Tetragonal NaLaTi2O6 from first principles

The starting structure is that of SrTiO3 (I4/mcm), with Sr replaced by equal parts of Na and La in one ordered arrangement.

VASP relaxed the cell in PBEsol, with PBE PAW potentials (O, Na_pv, Ti_sv, La), a 520 eV cutoff, Gaussian smearing of 0.02 eV. That geometry also served for r2SCAN (VASP). A copy was also relaxed with the machine-learned potential SevenNet-0.

Computing times, on virtual CPUs of a shared server
Method | k-points | One run
PBEsol (VASP) | 7×7×7 | 4.3 min on 1 CPU
r2SCAN (VASP) | 7×7×7 | 6.1 min on 2 CPUs
SevenNet-0 | n/a | under 1 s on 1 CPU
One run is the wall time to compute the 10-atom cell from scratch, at fixed geometry with those k-points, plus any analysis of its bands, orbitals and charges, which differs between methods.

A machine-learned potential finds that this structure, once disturbed, distorts and gains at least 6 meV per atom.

The crystal is tetragonal (I-42m). Its primitive cell in extended XYZ format, in Å:
10
Lattice="3.8984 0 3.8219 3.8984 0 -3.8219 -3.8984 3.8219 0" pbc="T T T"
O 1.919 2.282 0
O 1.979 0 -1.54
O 1.979 0 1.54
O 5.817 1.54 0
O 0 1.911 1.911
O 0 1.911 -1.911
Na 0 0 0
Ti 1.949 1.911 1.911
Ti 1.949 1.911 -1.911
La 3.898 0 0

La has 8 O at 2.46 to 2.70 Å.

Band gap (eV): PBEsol gives 2.08, r2SCAN gives 2.51
Formation energy (eV/atom): PBEsol gives −3.149, SevenNet-0 gives −3.067
Volume per atom (Å³): PBEsol gives 11.39, SevenNet-0 gives 11.78

In PBEsol the gap is direct; the valence edge is mainly O p; the conduction edge is mainly Ti d.

A sample of this composition has been made, with a cell that fits I4/mcm (quoted by Tolman et al., 2017).

At 0 K, SevenNet-0 finds it unstable, with imaginary vibration at the zone centre (down to 104i cm⁻¹).